Relaxed structures: Ni3PtSi4

Shear strain was applied to Ni3PtSi4 between [100] and [010]. The strain is the decrease of the right angle between them, in hundredths of a radian. Indices refer to the conventional cell of the ordered crystal (Pm). Only the atoms relaxed in the strained cells.

Ni3PtSi4 (Pm), +4.5% shear strain between [100] and [010], relaxed in PBE (Quantum ESPRESSO):
8
Lattice="5.2565 0.1183 0 0.0775 3.4431 0 -0.023 -0.0005 5.754" pbc="T T T"
Si 3.628 0.946 0.541
Ni 5.257 2.693 1.095
Ni 2.659 2.656 1.748
Si 0.913 0.859 2.325
Si 4.436 2.678 3.306
Pt 2.652 0.92 3.957
Ni 0.023 0.858 4.685
Si 1.676 2.634 5.359

Ni3PtSi4 (Pm), +6.75% shear strain between [100] and [010], relaxed in PBE (Quantum ESPRESSO):
8
Lattice="5.2565 0.1774 0 0.1162 3.4431 0 -0.023 -0.0008 5.754" pbc="T T T"
Si 3.636 0.987 0.539
Ni 5.288 2.747 1.092
Ni 2.694 2.694 1.749
Si 0.914 0.855 2.329
Si 4.468 2.727 3.304
Pt 2.658 0.951 3.956
Ni 0.029 0.856 4.684
Si 1.712 2.662 5.363
